Relaxed structures: CuInTe2

The amount of W in CuInTe2 was varied, by putting it in place of one In atom in cells of 40 and 16 atoms. In each cell the atoms and the lattice relaxed.

W substituting for In in CuInTe2 (I-42d), 10% W, spin-polarized, relaxed in r2SCAN:
{"group": "I-4", "cell": {"a": 13.885, "c": 12.467}, "sites": [["Cu", "2b", 0, 0, 0.5], ["Cu", "2c", 0, 0.5, 0.25], ["Cu", "8g", 0.0997, 0.7003, 0.9989], ["Cu", "8g", 0.1001, 0.1979, 0.7533], ["In", "2d", 0, 0.5, 0.75], ["In", "8g", 0.0977, 0.6998, 0.4993], ["In", "8g", 0.1016, 0.1981, 0.2469], ["Te", "8g", 0.0359, 0.3573, 0.1243], ["Te", "8g", 0.0385, 0.8459, 0.8851], ["Te", "8g", 0.0561, 0.8635, 0.374], ["Te", "8g", 0.0655, 0.3418, 0.628], ["Te", "8g", 0.2376, 0.7565, 0.1231], ["W", "2a", 0, 0, 0]]}

W substituting for In in CuInTe2 (I-42d), 10% W, spin-polarized, relaxed in PBEsol:
{"group": "I-4", "cell": {"a": 13.765, "c": 12.364}, "sites": [["Cu", "2b", 0, 0, 0.5], ["Cu", "2c", 0, 0.5, 0.25], ["Cu", "8g", 0.0999, 0.7, 0.9984], ["Cu", "8g", 0.1004, 0.1979, 0.7537], ["In", "2d", 0, 0.5, 0.75], ["In", "8g", 0.0975, 0.6998, 0.4991], ["In", "8g", 0.1018, 0.1977, 0.2464], ["Te", "8g", 0.0344, 0.358, 0.1241], ["Te", "8g", 0.0369, 0.8451, 0.8864], ["Te", "8g", 0.0569, 0.8651, 0.3738], ["Te", "8g", 0.0669, 0.3408, 0.6284], ["Te", "8g", 0.2364, 0.7569, 0.1227], ["W", "2a", 0, 0, 0]]}

W substituting for In in CuInTe2 (I-42d), 25% W, spin-polarized, relaxed in r2SCAN:
16
Lattice="-3.0822 3.1014 -6.1761 3.0822 -3.1014 -6.1761 -6.1921 -6.2301 0" pbc="T T T"
Cu -0.007 -3.108 -9.24
Te -4.553 -4.55 -7.836
Te -1.593 -1.783 -7.704
In -6.223 -6.191 -6.187
Cu -3.139 -3.151 -6.171
Cu -9.231 -3.093 -6.171
In -6.148 -0.053 -6.187
Te -4.447 -7.773 -4.64
Te -1.759 -4.674 -4.64
Te -4.489 -1.685 -4.513
Te -1.689 1.672 -4.513
Cu -3.103 -6.223 -3.097
W -6.185 -3.122 -3.094
In -0.007 -3.108 -3.109
Te -4.735 -4.795 -1.66
Te -1.503 -1.332 -1.528

W substituting for In in CuInTe2 (I-42d), 25% W, spin-polarized, relaxed in PBEsol:
16
Lattice="-3.0505 3.0769 -6.1263 3.0505 -3.0769 -6.1263 -6.1274 -6.18 0" pbc="T T T"
Cu -6.095 -6.146 -12.246
W -3.07 -6.173 -9.181
Cu -0.007 -3.083 -9.182
Te -4.488 -4.485 -7.785
Te -1.572 -1.79 -7.646
In -6.158 -6.126 -6.142
Cu -3.096 -3.124 -6.12
In -6.084 -0.067 -6.142
Te -4.384 -7.706 -4.602
Te -1.756 -4.641 -4.602
Te -4.428 -1.698 -4.458
Te -1.686 1.685 -4.458
Cu -3.07 -6.173 -3.069
In -0.007 -3.083 -3.083
Te -4.704 -4.785 -1.659
Te -1.492 -1.3 -1.52
